Magnetic moments of CdCoO2 (Pbam)

The starting structure is that of CaCuO2 (P21212), with Cu replaced by Co, and Ca replaced by Cd.

VASP relaxed the atoms and the lattice in PBE+U, with PBE PAW potentials (O, Co, Cd), a 520 eV cutoff, Gaussian smearing of 0.05 eV, U = 3.32 eV on Co d and 4×2×7 k-points along the computed cell's own vectors. r2SCAN was run once at that geometry, with no U, from the same starting spins. The spins are collinear and spin–orbit coupling is left out, so no moment has an orbital part. An atom's moment is the part within a sphere round it, so the atoms' moments needn't add up to the cell's. In a test, such moments on V to Ni lay typically 0.2 to 0.4 μB from measured ordered moments. In a test, a search of spin orders like the one below ended with antiparallel spins for three in four known antiferromagnets, and with parallel ones for seven in eight ferromagnets.

Computing times, on virtual CPUs of a shared Intel Xeon server
Method | k-points | Work | Runs | Total CPU time
PBE+U (VASP) | 4×2×7 | 1 cell of 16 atoms, relaxed | 14 | 3.9 h
r2SCAN (VASP) | 4×2×7 | 1 cell of 16 atoms, fixed geometry | 1 | 48 min
A total includes any relaxation, mostly from another method's geometry, and further runs for band edges, spin states, other properties or references, whose cells and meshes can differ.

A machine-learned potential finds that the relaxed structure, once disturbed, distorts and gains about 85 meV per atom or more. The PBE+U formation energy is against the pure elements, each relaxed by the same method but with no U on Co. It includes the fitted corrections of Wang et al. (2021) that the Materials Project uses: −0.687 eV for each O and −1.638 eV for each Co. In a test on known compounds, such values lay typically 0.05 eV per atom from measured enthalpies, and over 0.18 in one case of ten. It doesn't show whether the crystal is stable against other compounds.

The crystal is orthorhombic (Pbam). Its 16-atom cell in POSCAR format:
CdCoO2
1.0
5.5777 0 0
0 11.3352 0
0 0 3.3368
O Co Cd
8 4 4
Direct
0.8522 0.2186 0
0.7254 0.9632 0
0.3522 0.2814 0
0.1478 0.7814 0
0.6478 0.7186 0
0.7746 0.4632 0
0.2746 0.0368 0
0.2254 0.5368 0
0.4277 0.8765 0
0.0723 0.3765 0
0.9277 0.6235 0
0.5723 0.1235 0
0.9087 0.8622 0.5
0.4087 0.6378 0.5
0.0913 0.1378 0.5
0.5913 0.3622 0.5

Spin moments in μB, in the same order of atoms:
PBE+U: 0.05 0.13 −0.05 0.05 −0.05 −0.13 0.13 −0.13 2.61 −2.61 −2.61 2.61 0.01 −0.01 0.01 −0.01
r2SCAN: 0.03 0.15 −0.03 0.03 −0.03 −0.15 0.15 −0.15 2.55 −2.55 −2.55 2.55 0.01 −0.01 0.01 −0.01

Net spin moment of the 16-atom cell: PBE+U gives 0.00 μB, r2SCAN gives 0.01 μB
Formation energy: PBE+U gives −1.103 eV/atom
Volume: PBE+U gives 13.19 Å³ per atom

In PBE+U the state given has antiparallel spins that cancel, and a gap at the computed k-points. Its spins started with sizes of 4 μB on Co. The crystal was first relaxed from a start with parallel spins, and two other patterns of signs were then tried at that geometry. The lower lay 33 meV per atom of Co below the first state, so it was relaxed in its turn and is the one given. The first had parallel spins, with a net moment of 12.00 μB for this cell. An order that wasn't tried may lie lower. The relaxation kept the symmetry of the atoms and their starting spins. Any distortions of under 0.02 Å were then averaged out. The crystal started in the space group P21212 and ended in Pbam. That change may belong to this one state at 0 K, and need not be seen in a sample.